Relaxed structures from a DFT study of As on Ge's site in GeO2 (P3121)

They can include metastable forms and reference structures, such as a clean host or a free molecule. Learned potentials proposed many of the starting structures, and made any amorphous part.

A periodic cell (AsGe23O48, charge +1), relaxed in r2SCAN:
72
Lattice="-4.9875 -8.6387 0 -9.9751 0 0 0 0 -11.3487" pbc="T T T"
Ge -8.606 -6.259 -11.346
Ge -6.088 -2.012 -11.345
O -9.246 -4.682 -10.886
O -1.778 -0.342 -10.873
O -4.222 -4.729 -10.805
O -6.728 -0.405 -10.798
O -13.713 -7.386 -9.96
O -8.822 -7.309 -9.937
O -6.305 -3.034 -9.933
O -11.256 -2.927 -9.93
Ge -10.243 -4.288 -9.489
As -7.706 -0.009 -9.457
Ge -2.792 -0.011 -9.462
Ge -5.261 -4.363 -9.417
O -6.29 -5.71 -8.968
O -11.294 -5.614 -8.976
O -3.828 -1.352 -8.976
O -8.704 -1.289 -8.961
O -6.754 -8.317 -8.059
O -11.732 -8.234 -8.11
O -9.198 -3.936 -8.102
O -4.252 -3.974 -8.027
Ge -11.085 -6.631 -7.559
Ge -3.614 -2.398 -7.565
Ge -6.128 -6.755 -7.548
Ge -8.578 -2.408 -7.516
O -4.439 -6.961 -7.085
O -9.433 -6.945 -7.077
O -6.902 -2.601 -7.067
O -1.941 -2.647 -7.077
O -11.941 -6.033 -6.154
O -6.936 -6.033 -6.156
O -4.417 -1.69 -6.157
O -9.444 -1.646 -6.196
Ge -8.609 -6.261 -5.658
Ge -3.647 -6.26 -5.667
Ge -1.14 -1.922 -5.681
Ge -6.078 -1.93 -5.639
O -9.248 -4.682 -5.207
O -4.259 -4.686 -5.173
O -6.746 -0.362 -5.198
O -1.772 -0.353 -5.197
O -13.793 -7.314 -4.262
O -8.818 -7.317 -4.262
O -11.274 -2.967 -4.267
O -6.302 -2.994 -4.251
Ge -10.244 -4.31 -3.79
Ge -5.267 -4.335 -3.765
Ge -7.751 -0.002 -3.785
Ge -2.776 -0.009 -3.784
O -6.304 -5.672 -3.285
O -11.288 -5.643 -3.3
O -8.787 -1.343 -3.312
O -3.815 -1.348 -3.303
O -11.736 -8.279 -2.372
O -6.75 -8.3 -2.378
O -9.232 -3.961 -2.384
O -4.272 -3.97 -2.346
Ge -11.07 -6.716 -1.919
Ge -6.131 -6.73 -1.882
Ge -8.619 -2.386 -1.9
Ge -3.618 -2.397 -1.899
O -9.407 -6.963 -1.406
O -4.456 -6.998 -1.377
O -6.942 -2.613 -1.401
O -1.952 -2.649 -1.391
O -11.891 -6.069 -0.478
O -6.927 -6.024 -0.472
O -9.424 -1.682 -0.49
O -4.439 -1.696 -0.486
Ge -13.573 -6.253 -0.044
Ge -1.133 -1.903 -0.019

A periodic cell (AsGe23O48, charge -1), relaxed in r2SCAN:
72
Lattice="-4.9875 -8.6387 0 -9.9751 0 0 0 0 -11.3487" pbc="T T T"
Ge -8.559 -6.219 -11.295
Ge -11.127 -2.014 -11.331
O -4.253 -4.666 -10.943
O -1.691 -0.416 -10.798
O -6.776 -0.302 -10.829
O -9.046 -4.654 -10.702
O -11.453 -3.303 -10.201
O -8.796 -7.356 -9.96
O -6.214 -2.926 -9.959
O -13.618 -7.213 -9.929
Ge -5.232 -4.316 -9.52
As -7.961 -0.159 -9.454
Ge -2.748 -0.02 -9.449
Ge -10.11 -4.199 -9.335
O -6.256 -5.662 -9.028
O -11.195 -5.581 -8.99
O -3.776 -1.369 -8.983
O -9.387 -2.615 -8.808
O -11.808 -8.276 -8.19
O -6.727 -8.257 -8.059
O -4.245 -3.992 -8.085
Ge -11.115 -6.745 -7.676
Ge -6.107 -6.678 -7.584
Ge -3.629 -2.426 -7.579
O -9.078 -4.743 -7.537
Ge -8.728 -3.016 -7.211
O -4.457 -6.962 -7.05
O -9.564 -7.225 -6.976
O -6.997 -2.7 -7.04
O -1.97 -2.647 -7.04
O -11.925 -5.998 -6.264
O -6.952 -5.976 -6.217
O -4.483 -1.721 -6.205
O -9.453 -1.862 -6.062
Ge -8.71 -6.043 -5.944
Ge -13.566 -6.227 -5.698
Ge -6.152 -1.926 -5.698
Ge -1.186 -1.917 -5.627
O -4.234 -4.657 -5.21
O -6.798 -0.363 -5.218
O -1.757 -0.309 -5.234
O -9.135 -4.513 -5.084
O -8.749 -7.058 -4.403
O -13.733 -7.251 -4.26
O -6.287 -2.941 -4.258
O -11.382 -2.985 -4.234
Ge -7.789 -8.415 -3.895
Ge -12.721 -8.606 -3.772
Ge -5.206 -4.248 -3.788
Ge -10.241 -4.241 -3.739
O -3.846 -1.113 -3.366
O -11.234 -5.635 -3.339
O -6.224 -5.56 -3.237
O -8.792 -1.26 -3.215
O -6.749 -8.173 -2.475
O -11.65 -8.245 -2.41
O -4.171 -3.788 -2.442
O -9.303 -3.873 -2.289
Ge -3.593 -2.186 -1.986
Ge -11.024 -6.669 -1.925
Ge -6.06 -6.673 -1.88
Ge -8.606 -2.328 -1.815
O -1.916 -2.412 -1.527
O -4.385 -6.951 -1.396
O -9.357 -6.859 -1.4
O -6.919 -2.57 -1.38
O -11.859 -5.944 -0.558
O -4.428 -1.561 -0.547
O -6.876 -6.045 -0.448
O -9.425 -1.698 -0.388
Ge -13.506 -6.215 -0.023
Ge -6.079 -1.841 0.001

A periodic cell (AsGe23O48, atomic moments summing to 0.8 μB), relaxed in r2SCAN:
72
Lattice="-4.9875 -8.6387 0 -9.9751 0 0 0 0 -11.3487" pbc="T T T"
Ge -8.617 -6.267 -11.342
Ge -1.153 -1.965 -11.343
Ge -6.152 -1.927 -11.319
O -9.259 -4.705 -10.852
O -4.276 -4.664 -10.876
O -1.785 -0.395 -10.871
O -6.809 -0.358 -10.818
O -14.067 -7.429 -10.152
O -8.779 -7.312 -9.929
O -11.304 -3.017 -9.931
O -6.32 -2.98 -9.915
Ge -5.266 -4.312 -9.455
As -12.709 -8.458 -9.395
Ge -10.253 -4.342 -9.438
Ge -2.748 -0.005 -9.447
O -6.305 -5.642 -8.959
O -3.786 -1.335 -8.954
O -8.678 -1.232 -8.97
O -11.243 -5.705 -8.912
O -6.7 -8.282 -8.061
O -4.242 -3.96 -8.06
O -9.213 -3.897 -8.084
O -11.513 -8.409 -7.922
Ge -6.069 -6.713 -7.575
Ge -3.602 -2.398 -7.56
Ge -8.564 -2.344 -7.581
Ge -11.001 -6.762 -7.505
O -9.307 -6.899 -7.064
O -4.373 -6.923 -7.129
O -6.912 -2.631 -7.063
O -1.928 -2.647 -7.078
O -9.415 -1.664 -6.191
O -11.865 -6.046 -6.136
O -6.84 -6.032 -6.136
O -4.411 -1.708 -6.149
Ge -13.555 -6.263 -5.688
Ge -11.079 -1.947 -5.682
Ge -6.089 -1.926 -5.669
Ge -8.516 -6.235 -5.637
O -9.189 -4.68 -5.161
O -4.215 -4.702 -5.18
O -6.721 -0.37 -5.151
O -1.757 -0.391 -5.186
O -13.796 -7.342 -4.311
O -8.771 -7.312 -4.261
O -11.266 -3.007 -4.283
O -6.288 -2.996 -4.28
Ge -10.237 -4.343 -3.778
Ge -5.259 -4.337 -3.8
Ge -7.767 -0.015 -3.774
Ge -2.776 -0.037 -3.788
O -11.288 -5.668 -3.287
O -6.351 -5.642 -3.342
O -8.804 -1.354 -3.293
O -3.826 -1.355 -3.291
O -11.773 -8.279 -2.354
O -6.764 -8.294 -2.385
O -9.251 -3.977 -2.361
O -4.285 -3.968 -2.372
Ge -11.135 -6.712 -1.868
Ge -6.159 -6.704 -1.945
Ge -8.625 -2.404 -1.883
Ge -3.661 -2.4 -1.874
O -4.459 -6.868 -1.541
O -9.466 -6.967 -1.373
O -1.989 -2.655 -1.388
O -6.955 -2.627 -1.379
O -11.981 -6.038 -0.47
O -6.953 -6.029 -0.516
O -9.457 -1.73 -0.482
O -4.483 -1.687 -0.48
Ge -3.712 -6.246 -0.069

A periodic cell (AsGe53O108, charge +1), relaxed in r2SCAN:
162
Lattice="7.4813 -4.3193 -11.3487 0 8.6387 -11.3487 7.4813 4.3193 11.3487" pbc="T T T"
O 8.037 2.664 -17.53
Ge 6.36 2.396 -17.022
O 5.741 3.966 -16.53
O 6.196 1.338 -15.62
O 8.668 5.648 -15.624
O 3.689 5.66 -15.609
Ge 7.232 0.002 -15.132
Ge 4.727 4.325 -15.126
Ge 9.72 4.324 -15.136
O 8.684 2.985 -14.656
O 11.169 7.302 -14.653
O 6.178 7.322 -14.637
O 8.243 0.358 -13.726
O 5.733 4.695 -13.719
O 10.731 4.683 -13.735
Ge 8.871 1.933 -13.247
Ge 6.382 6.258 -13.245
Ge 11.358 6.253 -13.245
O 5.558 1.694 -12.755
O 3.041 6.025 -12.743
O 8.049 6.019 -12.748
O 8.053 2.618 -11.84
O 10.544 6.949 -11.841
O 5.546 6.951 -11.834
Ge 6.378 2.387 -11.356
Ge 13.845 6.721 -11.355
Ge 3.898 6.634 -11.345
Ge 8.872 6.711 -11.345
O 5.741 3.953 -10.853
O 10.726 3.972 -10.867
O 8.228 8.277 -10.864
O 13.231 8.29 -10.856
O 8.258 -0.403 -10.824
O 3.256 8.24 -10.791
O 8.75 -3.062 -9.965
O 6.195 1.325 -9.952
O 11.173 1.348 -9.958
O 3.688 5.632 -9.922
O 8.675 5.655 -9.943
O 13.693 5.681 -9.935
Ge 9.718 4.323 -9.458
As 2.283 8.639 -9.457
Ge 7.227 8.64 -9.457
Ge 12.205 8.64 -9.458
Ge 7.225 0 -9.438
Ge 4.746 4.295 -9.435
O 6.208 -1.357 -8.979
O 3.692 2.976 -8.956
O 8.68 2.988 -8.97
O 6.173 7.315 -8.965
O 11.171 7.303 -8.974
O 1.28 7.372 -8.954
O 8.25 0.362 -8.051
O 10.734 4.68 -8.057
O 3.247 9.046 -8.118
O 8.23 9.003 -8.051
O 13.233 8.99 -8.061
O 5.747 4.686 -8.039
Ge 6.363 -2.398 -7.56
Ge 3.88 1.915 -7.553
Ge 8.875 1.937 -7.564
Ge 11.362 6.249 -7.569
Ge 6.389 6.255 -7.566
Ge 1.406 6.243 -7.522
O 8.049 -2.632 -7.088
O 5.558 1.689 -7.074
O 10.547 1.691 -7.076
O 8.06 6.018 -7.078
O 13.041 6.02 -7.083
O 3.088 6.065 -7.084
O 5.554 -1.696 -6.159
O 10.522 -1.698 -6.168
O 3.063 2.627 -6.158
O 8.051 2.625 -6.161
O 13.038 2.628 -6.16
O 10.553 6.947 -6.163
O 5.573 6.961 -6.164
Ge 3.877 -1.931 -5.669
Ge 8.844 -1.932 -5.673
Ge 1.39 2.39 -5.668
Ge 6.377 2.391 -5.675
Ge 11.362 2.393 -5.674
Ge 3.912 6.72 -5.652
Ge 8.879 6.709 -5.672
O 3.25 -0.36 -5.182
O 8.219 -0.364 -5.19
O 0.76 3.965 -5.192
O 5.741 3.959 -5.189
O 10.729 3.96 -5.187
O 3.244 8.284 -5.202
O 8.243 8.277 -5.186
O 1.204 1.339 -4.259
O 6.178 1.342 -4.266
O 11.17 1.333 -4.273
O 3.694 5.651 -4.27
O 8.68 5.655 -4.269
O 6.179 9.96 -4.277
Ge 2.24 0 -3.781
Ge 7.222 0.014 -3.778
Ge 12.207 -0.002 -3.79
Ge 4.742 4.321 -3.781
Ge 9.719 4.321 -3.783
Ge 7.225 8.63 -3.788
O 3.691 2.994 -3.289
O 8.679 2.988 -3.295
O 13.676 2.986 -3.295
O 6.18 7.303 -3.298
O 11.172 7.309 -3.294
O 8.671 11.632 -3.294
O 3.245 0.357 -2.366
O 8.242 0.366 -2.381
O 13.222 0.357 -2.387
O 5.746 4.683 -2.376
O 10.732 4.681 -2.38
O 8.223 9.007 -2.376
Ge 3.911 1.921 -1.91
Ge 8.878 1.933 -1.893
Ge 13.84 1.927 -1.894
Ge 11.364 6.249 -1.893
Ge 6.379 6.252 -1.89
Ge 8.846 10.576 -1.894
O 0.555 1.659 -1.387
O 5.572 1.68 -1.4
O 10.552 1.695 -1.402
O 3.063 6.015 -1.408
O 8.053 6.017 -1.403
O 5.553 10.336 -1.406
O 3.086 2.568 -0.474
O 8.06 2.624 -0.486
O 13.041 2.622 -0.484
O 10.549 6.95 -0.489
O 5.558 6.953 -0.491
O 8.048 11.279 -0.48
Ge 1.403 2.393 -0.043
Ge 6.389 2.387 0.001
Ge 11.362 2.393 0.004
Ge 3.88 6.728 -0.013
Ge 8.877 6.705 -0.002
O 5.743 3.955 0.472
O 10.733 3.961 0.49
O 8.25 8.28 0.484
O 6.174 1.328 1.401
O 11.171 1.338 1.409
O 8.681 5.656 1.406
Ge 4.744 4.348 1.869
Ge 9.719 4.319 1.892
Ge 7.226 8.642 1.872
O 3.686 3.012 2.358
O 8.675 2.987 2.378
O 6.194 7.318 2.386
O 5.741 4.689 3.285
O 10.728 4.671 3.3
O 8.26 9.041 3.258
Ge 8.873 1.93 3.779
Ge 3.896 2.011 3.782
Ge 6.377 6.255 3.789
O 5.542 1.689 4.27
O 10.544 1.692 4.276
O 8.051 6.023 4.274
O 8.047 2.622 5.181
Ge 6.381 2.383 5.679
O 5.731 3.947 6.151

A periodic cell (AsGe53O108, charge -1), relaxed in r2SCAN:
162
Lattice="7.4813 -4.3193 -11.3487 0 8.6387 -11.3487 7.4813 4.3193 11.3487" pbc="T T T"
O 8.031 2.415 -17.42
Ge 6.333 2.33 -16.968
O 5.748 3.93 -16.519
O 6.112 1.287 -15.558
O 3.677 5.661 -15.628
O 8.674 5.693 -15.635
Ge 9.699 4.346 -15.155
Ge 7.228 0.014 -15.055
Ge 4.725 4.34 -15.133
O 6.173 7.362 -14.66
O 11.148 7.351 -14.709
O 8.666 3.026 -14.619
O 10.736 4.725 -13.777
O 5.734 4.737 -13.74
O 8.217 0.409 -13.649
Ge 6.351 6.311 -13.251
Ge 11.368 6.298 -13.301
Ge 8.885 1.976 -13.214
O 5.572 1.714 -12.758
O 8.025 6.049 -12.771
O 3.051 6.111 -12.762
O 5.537 7.023 -11.854
O 10.542 6.974 -11.889
O 8.058 2.67 -11.816
Ge 8.876 6.725 -11.38
Ge 3.86 6.799 -11.35
Ge 6.382 2.403 -11.349
O 8.25 -0.366 -10.862
O 5.748 3.977 -10.88
O 10.69 3.984 -10.91
O 8.246 8.293 -10.887
O 13.272 8.159 -10.796
O 3.21 8.353 -10.819
O 13.465 5.283 -10.198
O 6.19 1.33 -9.959
O 11.217 1.396 -9.964
O 3.711 5.71 -9.965
O 8.681 5.671 -9.974
O 8.825 -2.935 -9.908
Ge 7.231 -0.004 -9.468
Ge 9.704 4.323 -9.488
Ge 4.719 4.352 -9.495
Ge 7.228 8.648 -9.486
Ge 12.223 8.586 -9.455
As 2.063 8.47 -9.412
O 6.18 -1.328 -8.976
O 3.701 2.999 -9.014
O 8.664 2.99 -8.996
O 6.19 7.311 -9.011
O 11.161 7.275 -8.957
O 0.562 6.042 -8.851
O 3.235 9.018 -8.172
O 8.232 0.375 -8.061
O 5.729 4.699 -8.084
O 10.684 4.664 -8.058
O 8.233 8.991 -8.075
O 13.197 9.003 -8.04
Ge 6.335 -2.38 -7.564
Ge 8.864 1.947 -7.582
Ge 3.876 1.955 -7.597
Ge 11.335 6.219 -7.554
Ge 6.342 6.271 -7.592
Ge 1.271 5.64 -7.279
O 8.002 -2.633 -7.07
O 5.55 1.726 -7.096
O 10.535 1.713 -7.089
O 3.002 5.946 -7.075
O 8.004 6.031 -7.065
O 12.995 5.967 -7.034
O 10.504 -1.664 -6.258
O 5.516 -1.673 -6.169
O 3.053 2.639 -6.2
O 8.043 2.658 -6.19
O 13.049 2.668 -6.21
O 10.512 6.942 -6.169
O 5.482 6.989 -6.23
Ge 1.327 2.514 -5.826
Ge 3.841 -1.902 -5.67
Ge 8.856 -1.908 -5.708
Ge 6.367 2.435 -5.701
Ge 11.387 2.425 -5.713
Ge 3.819 6.724 -5.719
Ge 8.837 6.728 -5.675
O 3.21 -0.336 -5.204
O 8.22 -0.34 -5.218
O 5.757 4.016 -5.227
O 10.729 3.988 -5.222
O 3.179 8.291 -5.24
O 8.232 8.31 -5.203
O 0.833 4.039 -5.057
O 6.198 1.387 -4.288
O 11.194 1.391 -4.292
O 1.246 1.505 -4.312
O 3.713 5.719 -4.267
O 8.673 5.667 -4.271
O 6.175 10.028 -4.312
Ge 7.226 0.041 -3.809
Ge 12.216 0.04 -3.81
Ge 2.2 0.13 -3.823
Ge 9.737 4.342 -3.805
Ge 4.773 4.392 -3.806
Ge 7.232 8.718 -3.802
O 8.701 3.01 -3.307
O 3.753 3.05 -3.327
O 11.168 7.332 -3.279
O 6.215 7.368 -3.317
O 13.688 2.982 -3.246
O 3.265 0.432 -2.431
O 8.252 0.388 -2.414
O 13.222 0.365 -2.393
O 5.814 4.746 -2.423
O 10.753 4.695 -2.404
O 8.25 9.097 -2.414
Ge 8.893 1.948 -1.91
Ge 13.902 1.9 -1.87
Ge 3.914 1.986 -1.934
Ge 6.427 6.316 -1.912
Ge 11.373 6.259 -1.888
Ge 8.853 10.671 -1.894
O 5.569 10.425 -1.518
O 0.608 1.663 -1.365
O 5.583 1.726 -1.429
O 10.563 1.69 -1.42
O 3.083 6.049 -1.407
O 8.095 6.118 -1.399
O 8.075 2.636 -0.504
O 13.072 2.568 -0.46
O 3.096 2.714 -0.549
O 10.579 6.919 -0.462
O 5.584 6.996 -0.524
O 8.017 11.237 -0.447
Ge 11.389 2.35 -0.003
Ge 1.458 2.401 0.007
Ge 6.395 2.416 -0.021
Ge 3.922 6.763 -0.021
Ge 6.342 10.88 0.017
Ge 8.897 6.748 0.054
O 10.771 3.921 0.482
O 5.77 3.988 0.457
O 8.39 8.303 0.639
O 11.185 1.273 1.379
O 6.203 1.354 1.379
O 8.681 5.598 1.382
Ge 9.746 4.297 1.872
Ge 4.75 4.357 1.858
Ge 7.341 8.737 2.027
O 3.685 3.031 2.304
O 8.714 2.953 2.34
O 6.272 7.325 2.371
O 5.722 4.694 3.277
O 10.756 4.693 3.265
Ge 3.842 1.944 3.688
Ge 8.854 1.925 3.767
Ge 6.414 6.247 3.75
O 8.357 8.251 3.769
O 5.5 1.685 4.243
O 10.521 1.695 4.28
O 7.961 5.738 4.422
O 8.009 2.629 5.138
Ge 6.33 2.429 5.615
O 5.72 3.999 6.118
O 8.651 3.116 8.074

A periodic cell (AsGe53O108, atomic moments summing to 0.8 μB), relaxed in r2SCAN:
162
Lattice="7.4813 -4.3193 -11.3487 0 8.6387 -11.3487 7.4813 4.3193 11.3487" pbc="T T T"
O 8.054 2.689 -17.552
Ge 6.386 2.42 -17.049
O 5.745 3.979 -16.543
O 6.197 1.367 -15.645
O 8.668 5.642 -15.646
O 3.699 5.663 -15.62
Ge 7.213 0.017 -15.156
Ge 4.735 4.326 -15.134
Ge 9.708 4.317 -15.132
O 11.157 7.299 -14.654
O 8.666 2.986 -14.647
O 6.174 7.313 -14.641
O 8.214 0.37 -13.743
O 5.73 4.695 -13.721
O 10.701 4.685 -13.719
Ge 8.853 1.931 -13.241
Ge 6.342 6.269 -13.225
Ge 11.346 6.25 -13.244
O 5.548 1.706 -12.756
O 3.049 6.031 -12.731
O 8.018 6.028 -12.742
O 8.036 2.635 -11.842
O 10.528 6.945 -11.843
O 5.519 6.969 -11.825
Ge 8.775 -1.931 -11.427
Ge 6.362 2.405 -11.354
Ge 13.84 6.723 -11.368
Ge 3.848 6.724 -11.316
Ge 8.856 6.714 -11.348
O 8.219 -0.351 -10.875
O 10.727 3.937 -10.853
O 5.73 3.974 -10.864
O 8.236 8.285 -10.857
O 13.18 8.28 -10.893
O 3.188 8.291 -10.81
O 8.385 -3.148 -10.19
O 11.154 1.3 -9.935
O 6.173 1.352 -9.947
O 3.679 5.66 -9.92
O 8.678 5.654 -9.947
O 13.669 5.683 -9.949
Ge 7.215 0.017 -9.468
Ge 4.73 4.329 -9.452
Ge 9.719 4.323 -9.457
Ge 12.214 8.649 -9.465
Ge 7.241 8.649 -9.443
As 2.272 8.846 -9.4
O 6.172 -1.31 -8.972
O 3.69 2.995 -8.969
O 8.672 2.996 -8.968
O 6.204 7.312 -8.963
O 11.168 7.326 -8.965
O 1.319 7.436 -8.972
O 8.235 0.37 -8.07
O 5.746 4.689 -8.052
O 10.733 4.693 -8.058
O 13.251 9.009 -8.078
O 8.263 9.015 -8.048
O 3.467 8.864 -7.936
Ge 6.392 -2.378 -7.583
Ge 3.884 1.937 -7.568
Ge 8.864 1.936 -7.569
Ge 1.429 6.319 -7.586
Ge 6.382 6.254 -7.561
Ge 11.363 6.262 -7.57
O 8.086 -2.596 -7.126
O 5.556 1.697 -7.078
O 10.537 1.697 -7.082
O 3.075 6.011 -7.059
O 8.057 6.013 -7.076
O 13.042 6.034 -7.092
O 5.586 -1.701 -6.163
O 3.064 2.633 -6.166
O 8.047 2.626 -6.164
O 13.028 2.635 -6.177
O 10.548 6.949 -6.162
O 10.581 -1.724 -6.145
O 5.574 6.941 -6.148
Ge 3.907 -1.925 -5.675
Ge 8.893 -1.936 -5.691
Ge 1.388 2.398 -5.686
Ge 6.374 2.387 -5.672
Ge 11.358 2.394 -5.682
Ge 3.899 6.714 -5.663
Ge 8.874 6.71 -5.674
O 3.278 -0.356 -5.182
O 8.247 -0.375 -5.194
O 5.736 3.949 -5.177
O 0.75 3.966 -5.203
O 10.723 3.959 -5.19
O 3.264 8.277 -5.165
O 8.239 8.276 -5.184
O 1.198 1.324 -4.3
O 6.191 1.323 -4.276
O 11.158 1.326 -4.289
O 3.695 5.653 -4.265
O 8.678 5.656 -4.27
O 6.214 9.987 -4.256
Ge 2.243 0.001 -3.794
Ge 7.231 -0.011 -3.793
Ge 12.195 -0.008 -3.8
Ge 4.726 4.315 -3.775
Ge 9.716 4.321 -3.785
Ge 7.233 8.634 -3.777
O 13.605 3.029 -3.352
O 3.675 2.992 -3.279
O 8.672 2.992 -3.296
O 6.18 7.312 -3.287
O 11.172 7.315 -3.302
O 8.677 11.632 -3.301
O 3.231 0.366 -2.375
O 8.232 0.363 -2.386
O 13.193 0.377 -2.397
O 5.738 4.68 -2.375
O 10.727 4.689 -2.384
O 8.25 9 -2.381
Ge 13.806 1.964 -1.957
Ge 3.85 1.936 -1.873
Ge 8.857 1.933 -1.895
Ge 6.364 6.25 -1.887
Ge 11.355 6.259 -1.898
Ge 8.862 10.577 -1.895
O 0.545 1.794 -1.559
O 5.522 1.694 -1.384
O 10.529 1.698 -1.403
O 3.041 6.001 -1.395
O 8.039 6.017 -1.401
O 5.538 10.327 -1.41
O 3.003 2.594 -0.467
O 8.031 2.625 -0.494
O 13.026 2.637 -0.521
O 5.537 6.929 -0.482
O 10.537 6.95 -0.494
O 8.033 11.264 -0.5
Ge 6.362 2.384 0.007
Ge 11.358 2.396 -0.007
Ge 3.866 6.681 0.012
Ge 8.863 6.714 -0.004
O 5.715 3.943 0.5
O 10.726 3.964 0.482
O 8.234 8.285 0.479
O 6.188 1.331 1.415
O 11.177 1.349 1.403
O 8.677 5.658 1.4
Ge 4.712 4.288 1.914
Ge 9.721 4.328 1.888
Ge 7.229 8.669 1.879
O 3.714 2.925 2.428
O 8.686 2.994 2.383
O 6.197 7.336 2.379
O 8.26 9.089 3.249
O 5.739 4.693 3.293
O 10.732 4.691 3.29
Ge 3.97 1.875 3.839
Ge 8.899 1.943 3.788
Ge 6.37 6.263 3.771
O 5.661 1.736 4.287
O 10.577 1.703 4.264
O 8.048 6.038 4.254
O 8.121 2.649 5.212
Ge 6.449 2.418 5.708
O 5.764 3.971 6.171

A periodic cell (AsGe23O48, charge -1), relaxed in r2SCAN:
72
Lattice="-4.9875 -8.6387 0 -9.9751 0 0 0 0 -11.3487" pbc="T T T"
Ge -8.572 -6.166 -11.266
Ge -1.157 -1.987 -11.3
Ge -6.09 -1.805 -11.326
O -4.272 -4.627 -10.932
O -1.709 -0.383 -10.794
O -6.747 -0.248 -10.81
O -9.064 -4.591 -10.71
O -11.462 -3.248 -10.139
O -8.778 -7.291 -9.915
O -13.615 -7.17 -9.911
O -6.228 -2.888 -9.934
Ge -5.232 -4.27 -9.499
Ge -7.732 -8.614 -9.431
As -7.92 -0.096 -9.419
Ge -10.086 -4.136 -9.3
O -6.257 -5.61 -8.996
O -11.176 -5.549 -9.013
O -9.353 -2.483 -8.877
O -3.781 -1.313 -8.949
O -11.763 -8.204 -8.167
O -4.223 -3.954 -8.079
O -6.721 -8.22 -8.039
Ge -11.078 -6.662 -7.668
Ge -6.103 -6.641 -7.566
O -9.146 -4.609 -7.619
Ge -3.608 -2.39 -7.565
Ge -8.698 -2.91 -7.292
O -6.964 -2.655 -7.053
O -4.455 -6.934 -7.034
O -1.943 -2.613 -7.042
O -9.536 -7.161 -6.946
O -11.909 -5.949 -6.25
O -6.959 -5.933 -6.202
O -4.457 -1.712 -6.173
O -9.415 -1.853 -6.048
Ge -8.677 -6.109 -5.813
Ge -13.546 -6.21 -5.689
Ge -6.131 -1.919 -5.68
Ge -1.147 -1.92 -5.62
O -4.232 -4.649 -5.193
O -6.764 -0.355 -5.184
O -1.723 -0.319 -5.189
O -9.144 -4.558 -5.077
O -13.71 -7.24 -4.256
O -8.721 -7.123 -4.317
O -6.287 -2.95 -4.253
O -11.359 -2.985 -4.227
Ge -12.708 -8.597 -3.753
Ge -7.748 -8.483 -3.827
Ge -5.216 -4.264 -3.777
Ge -10.233 -4.249 -3.726
O -11.218 -5.646 -3.326
O -3.827 -1.168 -3.332
O -6.23 -5.589 -3.241
O -8.793 -1.246 -3.212
O -11.658 -8.236 -2.373
O -6.734 -8.194 -2.404
O -4.191 -3.825 -2.412
O -9.277 -3.867 -2.293
Ge -11.032 -6.66 -1.891
Ge -3.599 -2.233 -1.939
Ge -6.07 -6.665 -1.849
Ge -8.617 -2.308 -1.804
O -1.92 -2.441 -1.486
O -4.393 -6.927 -1.369
O -6.929 -2.532 -1.359
O -9.372 -6.851 -1.349
O -11.879 -5.886 -0.56
O -4.428 -1.574 -0.517
O -6.89 -6.001 -0.439
O -9.442 -1.66 -0.393
Ge -13.516 -6.173 -0.005
